NaKNb2O6 (R3)

This crystal was built from NaLiNb2O6 (R3; itself made from LiNbO3 by substitution) by replacing Li by K.

The geometry is from PBEsol (Quantum ESPRESSO, 50 Ry cutoff) under symmetry constraints. Single-point runs followed with PBE (VASP). Values from the machine-learned potential MACE-MPA-0 follow a separate relaxation.

Computing times, on virtual CPUs of a shared server
Method | k-points | One run
PBEsol (Quantum ESPRESSO) | 6×6×6 | 2.5 min on 4 CPUs
PBE (VASP) | 6×6×6 | not given
revTPSS (VASP) | 6×6×6 | not given
MACE-MPA-0 | n/a | 1.8 s on 1 CPU
One run is the wall time to compute the 10-atom cell from scratch, at fixed geometry with those k-points, plus any analysis of its bands, orbitals and charges, which differs between methods.

The crystal is trigonal (R3). Its primitive cell in JSON:
{"lattice_angstrom": [[2.8065, 1.6203, 4.6076], [-2.8065, 1.6203, 4.6076], [0.0, -3.2407, 4.6076]], "species": ["K", "O", "O", "O", "O", "O", "O", "Na", "Nb", "Nb"], "fractional": [[0.2472, 0.2472, 0.2472], [0.7391, 0.2202, 0.2594], [0.2594, 0.7391, 0.2202], [0.2202, 0.2594, 0.7391], [0.7294, 0.2353, 0.75], [0.2353, 0.75, 0.7294], [0.75, 0.7294, 0.2353], [0.7591, 0.7591, 0.7591], [0.0021, 0.0021, 0.0021], [0.5018, 0.5018, 0.5018]]}

Method | Band gap (eV) | Formation energy (eV/atom) | Volume per atom (Å³) | Harmonic-mean electron mass (m_e)
PBEsol | 2.24 | −2.589 | 12.57 | n/a
MACE-MPA-0 | n/a | −2.583 | 13.44 | n/a
PBE | 2.25 | n/a | n/a | 0.692

In PBEsol the gap is direct; the valence edge is mainly O p; the conduction edge is mainly Nb d.

A sample of this composition has been made, with a cell that fits Amm2 (Dwivedi et al., 2018).

At 0 K, MACE-MPA-0 finds it unstable against strain.